Relaxed structures: Au8Cu

Films of Au8Cu with (001) faces were cut to different thicknesses. Each has the bulk's composition, and bare surfaces. The in-plane lattice was held at the bulk's, and all atoms relaxed.

Au8Cu (I4/mmm), relaxed in PBEsol:
{"group": "I4/mmm", "cell": {"a": 8.662, "c": 3.946}, "sites": [["Au", "8h", 0.1618, 0.1618, 0.5], ["Au", "8i", 0, 0.3297, 0], ["Cu", "2a", 0, 0, 0]]}

The (001) surface of Au8Cu (I4/mmm), 3.9 Å film, relaxed in r2SCAN:
18
Lattice="8.748 0 0 0 8.748 0 0 0 14.9728" pbc="T T F"
Au 1.452 1.452 6.493
Au 4.374 1.481 6.494
Au 7.296 1.452 6.493
Au 1.481 4.374 6.494
Au 7.267 4.374 6.494
Au 1.452 7.296 6.493
Au 4.374 7.267 6.494
Au 7.296 7.296 6.493
Cu 4.374 4.374 6.806
Cu 0 0 8.167
Au 2.893 0 8.478
Au 5.855 0 8.478
Au 0 2.893 8.478
Au 2.922 2.922 8.48
Au 5.826 2.922 8.48
Au 2.922 5.826 8.48
Au 5.826 5.826 8.48
Au 0 5.855 8.478

The (001) surface of Au8Cu (I4/mmm), 3.9 Å film, relaxed in PBEsol:
18
Lattice="8.6618 0 0 0 8.6618 0 0 0 14.9728" pbc="T T F"
Au 1.437 1.437 6.501
Au 7.225 1.437 6.501
Au 4.331 1.463 6.507
Au 1.463 4.331 6.507
Au 7.199 4.331 6.507
Au 1.437 7.225 6.501
Au 4.331 7.199 6.507
Au 7.225 7.225 6.501
Cu 4.331 4.331 6.784
Cu 0 0 8.189
Au 2.868 0 8.466
Au 5.794 0 8.466
Au 0 2.868 8.466
Au 2.894 2.894 8.471
Au 5.768 2.894 8.471
Au 0 5.794 8.466
Au 2.894 5.768 8.471
Au 5.768 5.768 8.471

The (001) surface of Au8Cu (I4/mmm), 5.9 Å film, relaxed in r2SCAN:
27
Lattice="8.748 0 0 0 8.748 0 0 0 16.9455" pbc="T T F"
Au 1.419 1.419 6.492
Au 7.329 1.419 6.492
Au 4.374 1.467 6.509
Au 1.467 4.374 6.509
Au 7.281 4.374 6.509
Au 1.419 7.329 6.492
Au 4.374 7.281 6.509
Au 7.329 7.329 6.492
Cu 4.374 4.374 6.766
Cu 0 0 8.473
Au 2.868 0 8.473
Au 5.88 0 8.473
Au 0 2.868 8.473
Au 2.928 2.928 8.473
Au 5.82 2.928 8.473
Au 2.928 5.82 8.473
Au 5.82 5.82 8.473
Au 0 5.88 8.473
Cu 4.374 4.374 10.18
Au 4.374 1.467 10.437
Au 1.467 4.374 10.437
Au 7.281 4.374 10.437
Au 4.374 7.281 10.437
Au 1.419 1.419 10.453
Au 7.329 1.419 10.453
Au 1.419 7.329 10.453
Au 7.329 7.329 10.453

The (001) surface of Au8Cu (I4/mmm), 5.9 Å film, relaxed in PBEsol:
27
Lattice="8.6618 0 0 0 8.6618 0 0 0 16.9455" pbc="T T F"
Au 1.408 1.408 6.508
Au 7.253 1.408 6.508
Au 4.331 1.451 6.52
Au 1.451 4.331 6.52
Au 7.211 4.331 6.52
Au 4.331 7.211 6.52
Au 1.408 7.253 6.508
Au 7.253 7.253 6.508
Cu 4.331 4.331 6.761
Cu 0 0 8.473
Au 2.844 0 8.473
Au 5.818 0 8.473
Au 0 2.844 8.473
Au 2.899 2.899 8.473
Au 5.763 2.899 8.473
Au 0 5.818 8.473
Au 2.899 5.763 8.473
Au 5.763 5.763 8.473
Cu 4.331 4.331 10.185
Au 1.408 1.408 10.437
Au 7.253 1.408 10.437
Au 4.331 1.451 10.425
Au 1.451 4.331 10.425
Au 7.211 4.331 10.425
Au 4.331 7.211 10.425
Au 1.408 7.253 10.437
Au 7.253 7.253 10.437

The (001) surface of Au8Cu (I4/mmm), 7.9 Å film, relaxed in r2SCAN:
36
Lattice="8.748 0 0 0 8.748 0 0 0 18.9183" pbc="T T F"
Au 1.424 1.424 6.481
Au 7.324 1.424 6.481
Au 4.374 1.461 6.49
Au 1.461 4.374 6.49
Au 7.287 4.374 6.49
Au 1.424 7.324 6.481
Au 4.374 7.287 6.49
Au 7.324 7.324 6.481
Cu 4.374 4.374 6.717
Cu 0 0 8.431
Au 2.867 0 8.472
Au 5.881 0 8.472
Au 0 2.867 8.472
Au 2.95 2.95 8.453
Au 5.798 2.95 8.453
Au 2.95 5.798 8.453
Au 5.798 5.798 8.453
Au 0 5.881 8.472
Au 4.374 1.507 10.446
Au 1.507 4.374 10.446
Au 7.241 4.374 10.446
Au 4.374 7.241 10.446
Au 1.424 1.424 10.466
Au 7.324 1.424 10.466
Cu 4.374 4.374 10.487
Au 1.424 7.324 10.466
Au 7.324 7.324 10.466
Cu 0 0 12.201
Au 2.913 0 12.429
Au 5.835 0 12.429
Au 0 2.913 12.429
Au 2.95 2.95 12.438
Au 5.798 2.95 12.438
Au 0 5.835 12.429
Au 2.95 5.798 12.438
Au 5.798 5.798 12.438

The (001) surface of Au8Cu (I4/mmm), 7.9 Å film, relaxed in PBEsol:
36
Lattice="8.6618 0 0 0 8.6618 0 0 0 18.9183" pbc="T T F"
Au 1.413 1.413 6.508
Au 4.331 1.447 6.513
Au 7.249 1.413 6.508
Au 1.447 4.331 6.513
Au 7.215 4.331 6.513
Au 1.413 7.249 6.508
Au 4.331 7.215 6.513
Au 7.249 7.249 6.508
Cu 4.331 4.331 6.724
Cu 0 0 8.445
Au 2.846 0 8.476
Au 5.816 0 8.476
Au 0 2.846 8.476
Au 2.918 2.918 8.463
Au 5.744 2.918 8.463
Au 2.918 5.744 8.463
Au 5.744 5.744 8.463
Au 0 5.816 8.476
Au 4.331 1.485 10.443
Au 1.485 4.331 10.443
Au 7.177 4.331 10.443
Au 4.331 7.177 10.443
Au 1.413 1.413 10.455
Au 7.249 1.413 10.455
Cu 4.331 4.331 10.474
Au 1.413 7.249 10.455
Au 7.249 7.249 10.455
Cu 0 0 12.194
Au 2.884 0 12.406
Au 5.778 0 12.406
Au 0 2.884 12.406
Au 2.918 2.918 12.41
Au 5.744 2.918 12.41
Au 2.918 5.744 12.41
Au 5.744 5.744 12.41
Au 0 5.778 12.406
